Relaxed structures: V2Pd9Al

In V2Pd9Al, one V atom in 8 was replaced by Ta or W. All runs used one cell of 48 atoms, in which the atoms and the lattice relaxed.

V2Pd9Al (P4/mmm), spin-polarized, relaxed in r2SCAN:
{"group": "P4/mmm", "cell": {"a": 3.856, "c": 11.703}, "sites": [["Al", "1a", 0, 0, 0], ["Pd", "1c", 0.5, 0.5, 0], ["Pd", "2e", 0, 0.5, 0.5], ["Pd", "2h", 0.5, 0.5, 0.3337], ["Pd", "4i", 0, 0.5, 0.1679], ["V", "2g", 0, 0, 0.3291]]}

V2Pd9Al (P4/mmm), spin-polarized, relaxed in PBEsol:
{"group": "P4/mmm", "cell": {"a": 3.831, "c": 11.554}, "sites": [["Al", "1a", 0, 0, 0], ["Pd", "1c", 0.5, 0.5, 0], ["Pd", "2e", 0, 0.5, 0.5], ["Pd", "2h", 0.5, 0.5, 0.335], ["Pd", "4i", 0, 0.5, 0.1705], ["V", "2g", 0, 0, 0.33]]}

Ta substituting for V in V2Pd9Al (P4/mmm), 1 in 8, spin-polarized, relaxed in r2SCAN:
{"group": "I4mm", "cell": {"a": 7.733, "c": 23.408}, "sites": [["Al", "2a", 0, 0, 0.5003], ["Al", "2a", 0, 0, 0.9992], ["Al", "4b", 0, 0.5, 0.4992], ["Pd", "8c", 0.2489, 0.2489, 0], ["Pd", "8c", 0.2492, 0.2492, 0.3332], ["Pd", "8c", 0.2492, 0.2492, 0.6668], ["Pd", "8d", 0, 0.2498, 0.9158], ["Pd", "8d", 0, 0.25, 0.4164], ["Pd", "8d", 0, 0.2502, 0.2496], ["Pd", "8d", 0, 0.2503, 0.084], ["Pd", "8d", 0, 0.2505, 0.5834], ["Pd", "8d", 0, 0.2506, 0.7503], ["Ta", "2a", 0, 0, 0.1658], ["V", "2a", 0, 0, 0.3361], ["V", "2a", 0, 0, 0.6651], ["V", "2a", 0, 0, 0.8351], ["V", "4b", 0, 0.5, 0.1644], ["V", "4b", 0, 0.5, 0.3366]]}

Ta substituting for V in V2Pd9Al (P4/mmm), 1 in 8, spin-polarized, relaxed in PBEsol:
{"group": "I4mm", "cell": {"a": 7.681, "c": 23.136}, "sites": [["Al", "2a", 0, 0, 0.5001], ["Al", "2a", 0, 0, 0.9998], ["Al", "4b", 0, 0.5, 0.499], ["Pd", "8c", 0.2488, 0.2488, 0.6675], ["Pd", "8c", 0.249, 0.249, 0.4998], ["Pd", "8c", 0.2495, 0.2495, 0.8327], ["Pd", "8d", 0, 0.2494, 0.5851], ["Pd", "8d", 0, 0.2495, 0.75], ["Pd", "8d", 0, 0.2499, 0.9151], ["Pd", "8d", 0, 0.25, 0.4145], ["Pd", "8d", 0, 0.2515, 0.2504], ["Pd", "8d", 0, 0.2517, 0.0844], ["Ta", "2a", 0, 0, 0.1659], ["V", "2a", 0, 0, 0.3351], ["V", "2a", 0, 0, 0.6652], ["V", "2a", 0, 0, 0.8349], ["V", "4b", 0, 0.5, 0.1651], ["V", "4b", 0, 0.5, 0.3362]]}

W substituting for V in V2Pd9Al (P4/mmm), 1 in 8, spin-polarized, relaxed in r2SCAN:
{"group": "I4mm", "cell": {"a": 7.727, "c": 23.413}, "sites": [["Al", "2a", 0, 0, 0.5005], ["Al", "2a", 0, 0, 0.9987], ["Al", "4b", 0, 0.5, 0.4992], ["Pd", "8c", 0.2472, 0.2472, 0.1667], ["Pd", "8c", 0.2499, 0.2499, 0.5001], ["Pd", "8c", 0.25, 0.25, 0.3331], ["Pd", "8d", 0, 0.2489, 0.2495], ["Pd", "8d", 0, 0.2489, 0.0839], ["Pd", "8d", 0, 0.2498, 0.916], ["Pd", "8d", 0, 0.25, 0.4162], ["Pd", "8d", 0, 0.2504, 0.5841], ["Pd", "8d", 0, 0.2506, 0.7497], ["V", "2a", 0, 0, 0.3363], ["V", "2a", 0, 0, 0.6651], ["V", "2a", 0, 0, 0.8349], ["V", "4b", 0, 0.5, 0.1646], ["V", "4b", 0, 0.5, 0.3369], ["W", "2a", 0, 0, 0.1656]]}

W substituting for V in V2Pd9Al (P4/mmm), 1 in 8, spin-polarized, relaxed in PBEsol:
{"group": "I4mm", "cell": {"a": 7.674, "c": 23.141}, "sites": [["Al", "2a", 0, 0, 0.5004], ["Al", "2a", 0, 0, 0.9992], ["Al", "4b", 0, 0.5, 0.4991], ["Pd", "8c", 0.2495, 0.2495, 0.1674], ["Pd", "8c", 0.2497, 0.2497, 0.3326], ["Pd", "8c", 0.2499, 0.2499, 0], ["Pd", "8d", 0, 0.2497, 0.2497], ["Pd", "8d", 0, 0.2498, 0.9148], ["Pd", "8d", 0, 0.2499, 0.0849], ["Pd", "8d", 0, 0.25, 0.4149], ["Pd", "8d", 0, 0.25, 0.585], ["Pd", "8d", 0, 0.2502, 0.7501], ["V", "2a", 0, 0, 0.3357], ["V", "2a", 0, 0, 0.6652], ["V", "2a", 0, 0, 0.8346], ["V", "4b", 0, 0.5, 0.1653], ["V", "4b", 0, 0.5, 0.3362], ["W", "2a", 0, 0, 0.1659]]}
